Trigonal Ti2SSe3 from first principles

This crystal was modelled from Sn2SSe3 (P3m1; itself made from SnSe2 by substitution) by replacing Sn by Ti.

PBE+D3(BJ): plane-wave DFT (our DFT code), gave the structure
r2SCAN: meta-GGA DFT (GPAW), at the PBE+D3(BJ) geometry
LDA: plane-wave DFT (GPAW), relaxed for itself

Computing times, on virtual CPUs of a shared Intel Xeon (Granite Rapids) server
Method | k-points | One run
PBE+D3(BJ) (our DFT code) | 11×11×3 | 61 s on 1 CPU
LDA (GPAW) | 11×11×3 | not given
r2SCAN (GPAW) | 11×11×3 | not given
HSE03 (our DFT code) | 6×6×2 | 3.2 min on 1 CPU
One run is the wall time to compute the 6-atom cell from scratch, at fixed geometry with those k-points, plus any analysis of its bands, orbitals and charges, which differs between methods.

The density of states is a broadened average over interpolated bands, and can be 20% or more from the value at the Fermi level itself. The formation energy's elemental references include the S8 molecule.

The crystal is trigonal (P3m1). Its primitive cell in JSON:
{"lattice_angstrom": [[3.4465, 0.0, 0.0], [-1.7233, 2.9848, 0.0], [0.0, 0.0, 11.6104]], "species": ["S", "Se", "Se", "Se", "Ti", "Ti"], "fractional": [[0.0, 0.0, 0.8733], [0.0, 0.0, 0.3678], [0.6667, 0.3333, 0.1281], [0.6667, 0.3333, 0.6382], [0.3333, 0.6667, 0.9898], [0.3333, 0.6667, 0.5029]]}

Property | Method and value
Formation energy (eV/atom) | PBE+D3(BJ) gives −1.203, LDA gives −1.241
Volume per atom (Å³) | PBE+D3(BJ) gives 19.91, LDA gives 19.11
Bulk modulus (GPa) | PBE+D3(BJ) gives 43
Density of states at E_F (states/eV per atom) | PBE+D3(BJ) gives 0.29, r2SCAN gives 0.22, LDA gives 0.31
Shear modulus (GPa) | PBE+D3(BJ) gives 32
Highest phonon at Γ (cm⁻¹) | PBE+D3(BJ) gives 361

It has no band gap in PBE+D3(BJ), and the states at the Fermi level are mainly Ti d and Se p.

At 0 K, PBE+D3(BJ) finds no imaginary vibration at the zone centre.